Relaxed structures: RuSi

In RuSi, a fraction x of the Ru atoms was replaced by Mo. Every composition used one cell of 8 atoms with 4 of these sites, and the atoms and the lattice relaxed.

MoRuSi2 (Pmm2), relaxed in PBEsol:
{"group": "Pmm2", "cell": {"a": 2.955, "b": 3.547, "c": 5.245}, "sites": [["Mo", "1c", 0.5, 0, 0.4965], ["Ru", "1a", 0, 0, 0.9997], ["Si", "1b", 0, 0.5, 0.6798], ["Si", "1d", 0.5, 0.5, 0.1574]]}

MoSi (P-6m2), relaxed in PBEsol:
{"group": "P-6m2", "cell": {"a": 3.098, "c": 3.499}, "sites": [["Mo", "1a", 0, 0, 0], ["Si", "1d", "1/3", "2/3", 0.5]]}
